Relaxed structures: HgZn3Se2Te2

Biaxial strain was applied to HgZn3Se2Te2 in the (0001) plane. Positive strain is tensile. Indices refer to the conventional cell of the ordered crystal (P3m1). The atoms and the rest of the lattice relaxed, so that the only stress is the imposed one.

HgZn3Se2Te2 (P3m1), -3% biaxial strain in the (0001) plane, relaxed in PBE (Quantum ESPRESSO):
{"group": "P3m1", "cell": {"a": 4.153, "c": 14.492}, "sites": [["Hg", "1b", "1/3", "2/3", 0.0244], ["Se", "1b", "1/3", "2/3", 0.2067], ["Se", "1c", "2/3", "1/3", 0.4323], ["Te", "1b", "1/3", "2/3", 0.6715], ["Te", "1c", "2/3", "1/3", 0.9252], ["Zn", "1b", "1/3", "2/3", 0.4869], ["Zn", "1c", "2/3", "1/3", 0.2606], ["Zn", "1c", "2/3", "1/3", 0.7423]]}

HgZn3Se2Te2 (P3m1), -1.5% biaxial strain in the (0001) plane, relaxed in PBE (Quantum ESPRESSO):
{"group": "P3m1", "cell": {"a": 4.217, "c": 14.353}, "sites": [["Hg", "1b", "1/3", "2/3", 0.0227], ["Se", "1b", "1/3", "2/3", 0.2074], ["Se", "1c", "2/3", "1/3", 0.4333], ["Te", "1b", "1/3", "2/3", 0.6728], ["Te", "1c", "2/3", "1/3", 0.9266], ["Zn", "1b", "1/3", "2/3", 0.4861], ["Zn", "1c", "2/3", "1/3", 0.2596], ["Zn", "1c", "2/3", "1/3", 0.7414]]}

HgZn3Se2Te2 (P3m1), +1.5% biaxial strain in the (0001) plane, relaxed in PBE (Quantum ESPRESSO):
{"group": "P3m1", "cell": {"a": 4.346, "c": 14.086}, "sites": [["Hg", "1b", "1/3", "2/3", 0.0192], ["Se", "1b", "1/3", "2/3", 0.2088], ["Se", "1c", "2/3", "1/3", 0.435], ["Te", "1b", "1/3", "2/3", 0.6754], ["Te", "1c", "2/3", "1/3", 0.9292], ["Zn", "1b", "1/3", "2/3", 0.4846], ["Zn", "1c", "2/3", "1/3", 0.2582], ["Zn", "1c", "2/3", "1/3", 0.7396]]}

HgZn3Se2Te2 (P3m1), +3% biaxial strain in the (0001) plane, relaxed in PBE (Quantum ESPRESSO):
{"group": "P3m1", "cell": {"a": 4.41, "c": 13.957}, "sites": [["Hg", "1b", "1/3", "2/3", 0.0174], ["Se", "1b", "1/3", "2/3", 0.2094], ["Se", "1c", "2/3", "1/3", 0.4358], ["Te", "1b", "1/3", "2/3", 0.6765], ["Te", "1c", "2/3", "1/3", 0.9306], ["Zn", "1b", "1/3", "2/3", 0.4839], ["Zn", "1c", "2/3", "1/3", 0.2577], ["Zn", "1c", "2/3", "1/3", 0.7389]]}

HgZn3Se2Te2 (P3m1), +3% biaxial strain in the (0001) plane, other dimensions held, relaxed in PBE (Quantum ESPRESSO):
{"group": "P3m1", "cell": {"a": 4.41, "c": 14.218}, "sites": [["Hg", "1b", "1/3", "2/3", 0.0179], ["Se", "1b", "1/3", "2/3", 0.208], ["Se", "1c", "2/3", "1/3", 0.4348], ["Te", "1b", "1/3", "2/3", 0.676], ["Te", "1c", "2/3", "1/3", 0.93], ["Zn", "1b", "1/3", "2/3", 0.4851], ["Zn", "1c", "2/3", "1/3", 0.2584], ["Zn", "1c", "2/3", "1/3", 0.7399]]}
